Relaxed structures: Mg2Cd3ZnTe6

In Mg2Cd3ZnTe6, every Te atom was replaced by S or Se. Each began in the structure of Mg2Cd3ZnTe6, and the atoms and the lattice relaxed within its symmetry.

Mg2Cd3ZnTe6 (P-4m2), relaxed in PBEsol (our DFT code):
{"group": "P-4m2", "cell": {"a": 4.522, "c": 19.236}, "sites": [["Cd", "1a", 0, 0, 0], ["Cd", "2e", 0, 0, 0.3404], ["Mg", "2f", 0.5, 0.5, 0.1702], ["Te", "2g", 0, 0.5, 0.0862], ["Te", "2g", 0, 0.5, 0.4266], ["Te", "2g", 0, 0.5, 0.7458], ["Zn", "1c", 0.5, 0.5, 0.5]]}

Mg2Cd3ZnTe6 (P-4m2), relaxed in vdW-DF3-opt1 (Quantum ESPRESSO):
{"group": "P-4m2", "cell": {"a": 4.521, "c": 19.222}, "sites": [["Cd", "1a", 0, 0, 0], ["Cd", "2e", 0, 0, 0.3402], ["Mg", "2f", 0.5, 0.5, 0.1701], ["Te", "2g", 0, 0.5, 0.0866], ["Te", "2g", 0, 0.5, 0.4267], ["Te", "2g", 0, 0.5, 0.7464], ["Zn", "1c", 0.5, 0.5, 0.5]]}

Mg2Cd3ZnS6 (P-4m2), relaxed in PBEsol (our DFT code):
{"group": "P-4m2", "cell": {"a": 4.017, "c": 17.086}, "sites": [["Cd", "1a", 0, 0, 0], ["Cd", "2e", 0, 0, 0.3396], ["Mg", "2f", 0.5, 0.5, 0.1698], ["S", "2g", 0, 0.5, 0.0885], ["S", "2g", 0, 0.5, 0.4281], ["S", "2g", 0, 0.5, 0.7489], ["Zn", "1c", 0.5, 0.5, 0.5]]}

Mg2Cd3ZnS6 (P-4m2), relaxed in vdW-DF3-opt1 (Quantum ESPRESSO):
{"group": "P-4m2", "cell": {"a": 4.023, "c": 17.118}, "sites": [["Cd", "1a", 0, 0, 0], ["Cd", "2e", 0, 0, 0.3395], ["Mg", "2f", 0.5, 0.5, 0.1698], ["S", "2g", 0, 0.5, 0.089], ["S", "2g", 0, 0.5, 0.4283], ["S", "2g", 0, 0.5, 0.7494], ["Zn", "1c", 0.5, 0.5, 0.5]]}

Mg2Cd3ZnSe6 (P-4m2), relaxed in PBEsol (our DFT code):
{"group": "P-4m2", "cell": {"a": 4.21, "c": 17.886}, "sites": [["Cd", "1a", 0, 0, 0], ["Cd", "2e", 0, 0, 0.3395], ["Mg", "2f", 0.5, 0.5, 0.1698], ["Se", "2g", 0, 0.5, 0.0878], ["Se", "2g", 0, 0.5, 0.4274], ["Se", "2g", 0, 0.5, 0.7482], ["Zn", "1c", 0.5, 0.5, 0.5]]}

Mg2Cd3ZnSe6 (P-4m2), relaxed in vdW-DF3-opt1 (Quantum ESPRESSO):
{"group": "P-4m2", "cell": {"a": 4.201, "c": 17.855}, "sites": [["Cd", "1a", 0, 0, 0], ["Cd", "2e", 0, 0, 0.3394], ["Mg", "2f", 0.5, 0.5, 0.1697], ["Se", "2g", 0, 0.5, 0.0883], ["Se", "2g", 0, 0.5, 0.4275], ["Se", "2g", 0, 0.5, 0.7488], ["Zn", "1c", 0.5, 0.5, 0.5]]}
